Relaxed structures: InGa4AsSb4

In InGa4AsSb4, every Sb atom was replaced by P or Bi. Each began in the structure of InGa4AsSb4, and the atoms and the lattice relaxed within its symmetry.

InGa4AsSb4 (R3m), relaxed in r2SCAN:
{"group": "R3m", "cell": {"a": 4.333, "c": 53.249}, "sites": [["As", "3a", 0, 0, 0.8483], ["Ga", "3a", 0, 0, 0.0024], ["Ga", "3a", 0, 0, 0.1947], ["Ga", "3a", 0, 0, 0.4022], ["Ga", "3a", 0, 0, 0.802], ["In", "3a", 0, 0, 0.5993], ["Sb", "3a", 0, 0, 0.0522], ["Sb", "3a", 0, 0, 0.2446], ["Sb", "3a", 0, 0, 0.452], ["Sb", "3a", 0, 0, 0.6523]]}

InGa4AsSb4 (R3m), relaxed in PBEsol:
{"group": "R3m", "cell": {"a": 4.316, "c": 53.039}, "sites": [["As", "3a", 0, 0, 0.1516], ["Ga", "3a", 0, 0, 0.198], ["Ga", "3a", 0, 0, 0.5978], ["Ga", "3a", 0, 0, 0.8053], ["Ga", "3a", 0, 0, 0.9977], ["In", "3a", 0, 0, 0.4006], ["Sb", "3a", 0, 0, 0.3477], ["Sb", "3a", 0, 0, 0.548], ["Sb", "3a", 0, 0, 0.7554], ["Sb", "3a", 0, 0, 0.9478]]}

InGa4AsSb4 (R3m), relaxed in HSE06:
{"group": "R3m", "cell": {"a": 4.337, "c": 53.28}, "sites": [["As", "3a", 0, 0, 0.1517], ["Ga", "3a", 0, 0, 0.198], ["Ga", "3a", 0, 0, 0.5979], ["Ga", "3a", 0, 0, 0.805], ["Ga", "3a", 0, 0, 0.9978], ["In", "3a", 0, 0, 0.4007], ["Sb", "3a", 0, 0, 0.3478], ["Sb", "3a", 0, 0, 0.5481], ["Sb", "3a", 0, 0, 0.7552], ["Sb", "3a", 0, 0, 0.9479]]}

InGa4AsP4 (R3m), relaxed in r2SCAN:
{"group": "R3m", "cell": {"a": 3.947, "c": 48.498}, "sites": [["As", "3a", 0, 0, 0.1517], ["Ga", "3a", 0, 0, 0.2023], ["Ga", "3a", 0, 0, 0.5998], ["Ga", "3a", 0, 0, 0.801], ["Ga", "3a", 0, 0, 0.9974], ["In", "3a", 0, 0, 0.3989], ["P", "3a", 0, 0, 0.3463], ["P", "3a", 0, 0, 0.5511], ["P", "3a", 0, 0, 0.7527], ["P", "3a", 0, 0, 0.9487]]}

InGa4AsP4 (R3m), relaxed in HSE06:
{"group": "R3m", "cell": {"a": 3.955, "c": 48.569}, "sites": [["As", "3a", 0, 0, 0.8483], ["Ga", "3a", 0, 0, 0.0024], ["Ga", "3a", 0, 0, 0.1991], ["Ga", "3a", 0, 0, 0.4001], ["Ga", "3a", 0, 0, 0.7977], ["In", "3a", 0, 0, 0.601], ["P", "3a", 0, 0, 0.0512], ["P", "3a", 0, 0, 0.2476], ["P", "3a", 0, 0, 0.4489], ["P", "3a", 0, 0, 0.6535]]}

InGa4AsBi4 (R3m), relaxed in PBEsol:
{"group": "R3m", "cell": {"a": 4.429, "c": 54.821}, "sites": [["As", "3a", 0, 0, 0.8483], ["Bi", "3a", 0, 0, 0.0523], ["Bi", "3a", 0, 0, 0.2434], ["Bi", "3a", 0, 0, 0.4527], ["Bi", "3a", 0, 0, 0.652], ["Ga", "3a", 0, 0, 0.0025], ["Ga", "3a", 0, 0, 0.1931], ["Ga", "3a", 0, 0, 0.403], ["Ga", "3a", 0, 0, 0.8034], ["In", "3a", 0, 0, 0.5993]]}

InGa4AsBi4 (R3m), relaxed in HSE06:
{"group": "R3m", "cell": {"a": 4.455, "c": 54.768}, "sites": [["As", "3a", 0, 0, 0.1516], ["Bi", "3a", 0, 0, 0.3482], ["Bi", "3a", 0, 0, 0.5473], ["Bi", "3a", 0, 0, 0.7559], ["Bi", "3a", 0, 0, 0.9477], ["Ga", "3a", 0, 0, 0.1969], ["Ga", "3a", 0, 0, 0.5973], ["Ga", "3a", 0, 0, 0.8061], ["Ga", "3a", 0, 0, 0.9978], ["In", "3a", 0, 0, 0.4012]]}

InGa4AsBi4 (R3m), held on the lattice of InGa4AsSb4, relaxed in r2SCAN:
{"group": "R3m", "cell": {"a": 4.333, "c": 53.249}, "sites": [["As", "3a", 0, 0, 0.1514], ["Bi", "3a", 0, 0, 0.348], ["Bi", "3a", 0, 0, 0.5472], ["Bi", "3a", 0, 0, 0.7566], ["Bi", "3a", 0, 0, 0.9475], ["Ga", "3a", 0, 0, 0.1968], ["Ga", "3a", 0, 0, 0.5972], ["Ga", "3a", 0, 0, 0.8068], ["Ga", "3a", 0, 0, 0.9976], ["In", "3a", 0, 0, 0.4009]]}

InGa4AsBi4 (R3m), held on the lattice of InGa4AsSb4, relaxed in PBEsol:
{"group": "R3m", "cell": {"a": 4.316, "c": 53.039}, "sites": [["As", "3a", 0, 0, 0.1511], ["Bi", "3a", 0, 0, 0.348], ["Bi", "3a", 0, 0, 0.547], ["Bi", "3a", 0, 0, 0.7571], ["Bi", "3a", 0, 0, 0.9475], ["Ga", "3a", 0, 0, 0.1965], ["Ga", "3a", 0, 0, 0.597], ["Ga", "3a", 0, 0, 0.8076], ["Ga", "3a", 0, 0, 0.9975], ["In", "3a", 0, 0, 0.4007]]}

InGa4AsBi4 (R3m), held on the lattice of InGa4AsSb4, relaxed in HSE06:
{"group": "R3m", "cell": {"a": 4.337, "c": 53.279}, "sites": [["As", "3a", 0, 0, 0.8487], ["Bi", "3a", 0, 0, 0.0523], ["Bi", "3a", 0, 0, 0.2437], ["Bi", "3a", 0, 0, 0.4527], ["Bi", "3a", 0, 0, 0.6519], ["Ga", "3a", 0, 0, 0.0023], ["Ga", "3a", 0, 0, 0.1935], ["Ga", "3a", 0, 0, 0.4027], ["Ga", "3a", 0, 0, 0.8031], ["In", "3a", 0, 0, 0.599]]}
